Relaxed structures from a DFT study of interstitial Li in SiO2 (P3221)

They can include metastable forms and reference structures, such as a clean host or a free molecule. Learned potentials proposed many of the starting structures, and made any amorphous part.

A periodic cell (LiO48Si24, net moment 1 μB), relaxed in HSE06:
73
Lattice="-4.9196 -8.521 0 -9.8392 0 0 0 0 -10.8317" pbc="T T T"
Li -4.966 -8.394 -10.726
O -4.649 -1.809 -10.176
O -12.025 -6.002 -10.124
O -7.177 -5.881 -10.149
O -4.732 -6.684 -9.793
O -2.162 -2.591 -9.77
O -9.644 -1.418 -9.84
O -9.576 -6.809 -9.696
O -7.164 -2.455 -9.743
Si -3.556 -2.268 -9.08
Si -10.99 -6.53 -8.996
Si -6.142 -6.364 -9.023
Si -8.546 -2.206 -8.951
O -11.532 -7.902 -8.352
O -6.557 -7.776 -8.389
O -9.041 -3.635 -8.392
O -4.066 -3.603 -8.327
O -3.46 -1.094 -7.973
O -6.01 -5.25 -7.887
O -10.885 -5.414 -7.847
O -8.312 -1.252 -7.67
Si -7.483 -8.492 -7.273
Si -9.953 -4.26 -7.221
Si -5.051 -4.157 -7.19
Si -12.421 -8.503 -7.146
O -13.445 -7.37 -6.625
O -8.442 -7.379 -6.619
O -10.889 -3.124 -6.578
O -5.949 -2.988 -6.552
O -9.021 -4.89 -6.062
O -1.632 -0.609 -6.123
O -4.194 -4.867 -6.028
O -6.559 -0.486 -5.94
Si -8.539 -6.293 -5.435
Si -3.66 -6.266 -5.448
Si -1.148 -1.986 -5.443
Si -6.07 -1.909 -5.355
O -12.016 -6.06 -4.876
O -7.103 -6.077 -4.742
O -9.561 -1.729 -4.746
O -4.631 -1.663 -4.691
O -9.575 -6.838 -4.33
O -4.624 -6.779 -4.263
O -2.189 -2.488 -4.324
O -7.102 -2.464 -4.245
Si -11.03 -6.563 -3.71
Si -6.077 -6.563 -3.602
Si -8.565 -2.263 -3.596
Si -3.601 -2.257 -3.602
O -11.596 -7.905 -3.021
O -4.184 -3.65 -3.048
O -9.085 -3.646 -2.977
O -6.544 -7.952 -2.94
O -10.975 -5.449 -2.575
O -5.993 -5.443 -2.442
O -8.491 -1.155 -2.413
O -3.477 -1.211 -2.386
Si -10.101 -4.286 -1.878
Si -5.07 -4.262 -1.858
Si -2.487 -0.117 -1.755
Si -7.514 -0.027 -1.822
O -11.211 -3.23 -1.383
O -6.006 -3.159 -1.164
O -13.392 -7.468 -1.044
O -8.312 -7.513 -1.042
O -9.173 -5.024 -0.774
O -4.062 -4.861 -0.743
O -1.45 -0.761 -0.695
O -6.523 -0.631 -0.714
Si -8.574 -6.296 -0.021
Si -3.587 -6.191 -0.016
Si -10.81 -2.287 -0.036
Si -6.083 -2.022 -0.021

A periodic cell (LiO48Si24, net moment 1 μB), relaxed in DD-RSH-CAM:
73
Lattice="-4.9196 -8.521 0 -9.8392 0 0 0 0 -10.8317" pbc="T T T"
Li -4.968 -8.427 -10.736
O -12.104 -6.031 -10.065
O -7.242 -5.904 -10.093
O -4.72 -1.819 -10.116
O -4.801 -6.7 -9.86
O -9.648 -6.791 -9.758
O -2.23 -2.556 -9.829
O -7.242 -2.419 -9.805
O -9.714 -1.418 -9.803
Si -3.574 -2.229 -9.084
Si -11.008 -6.502 -8.998
Si -6.15 -6.349 -9.034
Si -8.576 -2.174 -8.965
O -11.498 -7.838 -8.291
O -6.529 -7.716 -8.333
O -9.03 -3.567 -8.339
O -4.038 -3.521 -8.272
O -5.94 -5.204 -7.969
O -3.413 -1.034 -8.039
O -10.844 -5.362 -7.908
O -8.273 -1.2 -7.74
Si -7.442 -8.493 -7.279
Si -9.924 -4.261 -7.222
Si -5.017 -4.155 -7.201
Si -12.386 -8.502 -7.146
O -13.405 -7.416 -6.575
O -8.386 -7.431 -6.57
O -10.846 -3.181 -6.512
O -5.91 -3.04 -6.5
O -1.611 -0.681 -6.183
O -9 -4.958 -6.122
O -4.18 -4.927 -6.092
O -6.541 -0.548 -5.98
Si -3.684 -6.292 -5.452
Si -8.559 -6.328 -5.44
Si -1.166 -2.018 -5.441
Si -6.085 -1.941 -5.353
O -12.088 -6.074 -4.821
O -7.183 -6.103 -4.677
O -9.628 -1.751 -4.693
O -4.702 -1.686 -4.622
O -9.651 -6.839 -4.404
O -2.258 -2.465 -4.375
O -4.7 -6.756 -4.318
O -7.167 -2.452 -4.299
Si -11.048 -6.536 -3.715
Si -6.1 -6.53 -3.595
Si -8.581 -2.236 -3.596
Si -3.614 -2.227 -3.591
O -11.58 -7.832 -2.959
O -4.151 -3.589 -2.974
O -6.515 -7.88 -2.867
O -9.053 -3.587 -2.917
O -10.907 -5.39 -2.649
O -5.961 -5.381 -2.499
O -8.454 -1.105 -2.469
O -3.416 -1.161 -2.428
Si -10.055 -4.289 -1.881
Si -5.037 -4.265 -1.846
Si -7.488 -0.028 -1.821
Si -2.446 -0.11 -1.74
O -11.145 -3.269 -1.331
O -5.956 -3.212 -1.095
O -8.259 -7.556 -0.974
O -13.352 -7.523 -0.992
O -9.149 -5.089 -0.829
O -4.05 -4.946 -0.79
O -6.504 -0.699 -0.774
O -1.418 -0.807 -0.731
Si -8.586 -6.322 -0.02
Si -3.611 -6.238 -0.015
Si -10.822 -2.297 -0.01
Si -6.104 -2.046 -0.017
